Relaxed structures: Cd7ZnS4Te4

A uniaxial stress strained Cd7ZnS4Te4 along [0001]. Positive strain is tensile. Indices refer to the conventional cell of the ordered crystal (R3m). The atoms and the rest of the lattice relaxed, so that the only stress is the imposed one.

Cd7ZnS4Te4 (R3m), +1% uniaxial strain along [0001], relaxed in PBEsol (VASP):
{"group": "R3m", "cell": {"a": 4.293, "c": 86.106}, "sites": [["Cd", "3a", 0, 0, 0.1235], ["Cd", "3a", 0, 0, 0.2548], ["Cd", "3a", 0, 0, 0.3725], ["Cd", "3a", 0, 0, 0.5032], ["Cd", "3a", 0, 0, 0.7439], ["Cd", "3a", 0, 0, 0.8833], ["Cd", "3a", 0, 0, 0.9927], ["S", "3a", 0, 0, 0.2253], ["S", "3a", 0, 0, 0.5966], ["S", "3a", 0, 0, 0.7147], ["S", "3a", 0, 0, 0.9634], ["Te", "3a", 0, 0, 0.0912], ["Te", "3a", 0, 0, 0.34], ["Te", "3a", 0, 0, 0.4709], ["Te", "3a", 0, 0, 0.8505], ["Zn", "3a", 0, 0, 0.6235]]}

Cd7ZnS4Te4 (R3m), +2% uniaxial strain along [0001], relaxed in PBEsol (VASP):
{"group": "R3m", "cell": {"a": 4.28, "c": 86.958}, "sites": [["Cd", "3a", 0, 0, 0.1234], ["Cd", "3a", 0, 0, 0.2547], ["Cd", "3a", 0, 0, 0.3724], ["Cd", "3a", 0, 0, 0.5031], ["Cd", "3a", 0, 0, 0.7438], ["Cd", "3a", 0, 0, 0.8831], ["Cd", "3a", 0, 0, 0.9926], ["S", "3a", 0, 0, 0.2253], ["S", "3a", 0, 0, 0.5967], ["S", "3a", 0, 0, 0.7149], ["S", "3a", 0, 0, 0.9636], ["Te", "3a", 0, 0, 0.0914], ["Te", "3a", 0, 0, 0.3401], ["Te", "3a", 0, 0, 0.4709], ["Te", "3a", 0, 0, 0.8505], ["Zn", "3a", 0, 0, 0.6235]]}

Cd7ZnS4Te4 (R3m), +3% uniaxial strain along [0001], relaxed in PBEsol (VASP):
{"group": "R3m", "cell": {"a": 4.267, "c": 87.811}, "sites": [["Cd", "3a", 0, 0, 0.0075], ["Cd", "3a", 0, 0, 0.117], ["Cd", "3a", 0, 0, 0.2562], ["Cd", "3a", 0, 0, 0.497], ["Cd", "3a", 0, 0, 0.6277], ["Cd", "3a", 0, 0, 0.7454], ["Cd", "3a", 0, 0, 0.8767], ["S", "3a", 0, 0, 0.0363], ["S", "3a", 0, 0, 0.285], ["S", "3a", 0, 0, 0.4032], ["S", "3a", 0, 0, 0.7746], ["Te", "3a", 0, 0, 0.1494], ["Te", "3a", 0, 0, 0.529], ["Te", "3a", 0, 0, 0.6598], ["Te", "3a", 0, 0, 0.9086], ["Zn", "3a", 0, 0, 0.3766]]}

Cd7ZnS4Te4 (R3m), +3% uniaxial strain along [0001], other dimensions held, relaxed in PBEsol (VASP):
{"group": "R3m", "cell": {"a": 4.307, "c": 87.811}, "sites": [["Cd", "3a", 0, 0, 0.0073], ["Cd", "3a", 0, 0, 0.117], ["Cd", "3a", 0, 0, 0.2561], ["Cd", "3a", 0, 0, 0.4969], ["Cd", "3a", 0, 0, 0.6276], ["Cd", "3a", 0, 0, 0.7454], ["Cd", "3a", 0, 0, 0.8766], ["S", "3a", 0, 0, 0.0363], ["S", "3a", 0, 0, 0.285], ["S", "3a", 0, 0, 0.4033], ["S", "3a", 0, 0, 0.7747], ["Te", "3a", 0, 0, 0.1496], ["Te", "3a", 0, 0, 0.5291], ["Te", "3a", 0, 0, 0.6599], ["Te", "3a", 0, 0, 0.9086], ["Zn", "3a", 0, 0, 0.3766]]}
